Relaxed structures: ZnSe

In ZnSe, one Zn atom in 18 was replaced by Mg, Al or In. All runs used one cell of 36 atoms, in which the atoms and the lattice relaxed.

Mg substituting for Zn in ZnSe (P63mc), 1 in 18, relaxed in PBEsol (VASP):
{"group": "R3m", "cell": {"a": 11.977, "c": 19.672}, "sites": [["Mg", "3a", 0, 0, 0.8887], ["Se", "3a", 0, 0, 0.0183], ["Se", "3a", 0, 0, 0.3471], ["Se", "3a", 0, 0, 0.6807], ["Se", "9b", 0.2182, 0.4363, 0.5117], ["Se", "9b", 0.2219, 0.111, 0.5137], ["Se", "9b", 0.222, 0.4439, 0.848], ["Se", "18c", 0.0002, 0.3327, 0.0135], ["Zn", "3a", 0, 0, 0.2223], ["Zn", "3a", 0, 0, 0.556], ["Zn", "9b", 0.2214, 0.4428, 0.3877], ["Zn", "9b", 0.2217, 0.4433, 0.7237], ["Zn", "9b", 0.222, 0.111, 0.389], ["Zn", "18c", 0.0014, 0.3337, 0.2224]]}

Al substituting for Zn in ZnSe (P63mc), 1 in 18, relaxed in PBEsol (VASP):
{"group": "R3m", "cell": {"a": 12.013, "c": 19.643}, "sites": [["Al", "3a", 0, 0, 0.888], ["Se", "3a", 0, 0, 0.0122], ["Se", "3a", 0, 0, 0.347], ["Se", "3a", 0, 0, 0.6807], ["Se", "9b", 0.2211, 0.1106, 0.8479], ["Se", "9b", 0.2214, 0.1107, 0.1796], ["Se", "9b", 0.2217, 0.1109, 0.5142], ["Se", "18c", 0.001, 0.3343, 0.0143], ["Zn", "3a", 0, 0, 0.2223], ["Zn", "3a", 0, 0, 0.5559], ["Zn", "9b", 0.2207, 0.4413, 0.7213], ["Zn", "9b", 0.2209, 0.1105, 0.3893], ["Zn", "9b", 0.2217, 0.1108, 0.7208], ["Zn", "18c", 0.0011, 0.3308, 0.223]]}

In substituting for Zn in ZnSe (P63mc), 1 in 18, spin-polarized, relaxed in PBEsol (VASP):
{"group": "R3m", "cell": {"a": 12.037, "c": 19.773}, "sites": [["In", "3a", 0, 0, 0.889], ["Se", "3a", 0, 0, 0.0255], ["Se", "3a", 0, 0, 0.3468], ["Se", "3a", 0, 0, 0.6808], ["Se", "9b", 0.2127, 0.4254, 0.5089], ["Se", "9b", 0.2215, 0.1107, 0.5136], ["Se", "9b", 0.2216, 0.4433, 0.849], ["Se", "18c", 0.0007, 0.3321, 0.0133], ["Zn", "3a", 0, 0, 0.222], ["Zn", "3a", 0, 0, 0.5561], ["Zn", "9b", 0.2201, 0.4403, 0.7251], ["Zn", "9b", 0.2208, 0.4416, 0.3852], ["Zn", "9b", 0.2215, 0.1107, 0.3891], ["Zn", "18c", 0, 0.3364, 0.8895]]}
